Crystal record: ScFe4Al8 (I4/mmm)

The starting structure is Materials Project mp-3701.

Method
VASP relaxed the atoms and the lattice in PBE, with PBE PAW potentials (Al, Sc_sv, Fe_pv), a 520 eV cutoff, Gaussian smearing of 0.1 eV and 6×6×6 k-points along the computed cell's own vectors. The spins are collinear and spin–orbit coupling is left out, so no moment has an orbital part. An atom's moment is the part within a sphere round it, so the atoms' moments needn't add up to the cell's. In a test, such moments on V to Ni lay typically 0.2 to 0.4 μB from measured ordered moments. In a test, a search of spin orders like the one below ended with antiparallel spins for three in four known antiferromagnets, and with parallel ones for seven in eight ferromagnets.

Computing times, on virtual CPUs of a shared Intel Xeon server
Method | k-points | Work | Runs | Total CPU time
PBE (VASP) | 6×6×6 | 1 cell of 13 atoms, relaxed | 6 | 3.8 h
A total includes any relaxation, mostly from another method's geometry, and further runs for band edges, spin states, other properties or references, whose cells and meshes can differ.

The PBE formation energy is against the pure elements, each relaxed by the same method, and has no fitted corrections. In a test on known compounds, such values lay typically 0.05 eV per atom from measured enthalpies, and over 0.18 in one case of ten. It doesn't show whether the crystal is stable against other compounds.

Structure
The crystal is tetragonal, I4/mmm (No. 139), with a = 8.600 Å, c = 5.000 Å. These and the sites are of the conventional cell, and the computed one has 13 atoms.

Element | Site | Position | Spin moment in PBE (μB)
Al | 8i | 0, 0.3357, 0 | −0.02
Al | 8j | 0, 0.2179, 1/2 | −0.02
Sc | 2a | 0, 0, 0 | −0.11
Fe | 8f | 1/4, 1/4, 1/4 | 1.42

Results
Property | Method and value
Net spin moment of the 13-atom cell | PBE gives 5.16 μB
Formation energy | PBE gives −0.424 eV/atom
Volume | PBE gives 14.22 Å³ per atom

In PBE the state given has parallel spins, and no gap or one of under 0.1 eV. Its spins started with sizes of 3 μB on Fe. The crystal was first relaxed from a start with parallel spins, and two other patterns of signs were then tried at that geometry. The first state is the one given. The nearest other had antiparallel spins that cancel, and lay 6 meV per atom of Fe above it. So small a difference leaves the true order open. The relaxation kept the symmetry of the atoms and their starting spins. Any distortions of under 0.02 Å were then averaged out.

Experiment
The measured lattice constant a is 8.602 Å (quoted by Rećko et al., 2015; one of 2 reports), while PBE gives 8.600 Å. The measured lattice constant c is 4.998 Å (quoted by Rećko et al., 2015; one of 2 reports), while PBE gives 5.000 Å. The measured ordered moment of Fe is 1.19 μB at 8 K (quoted by Rećko et al., 2015; it includes the orbital moment), while PBE gives 1.42 μB.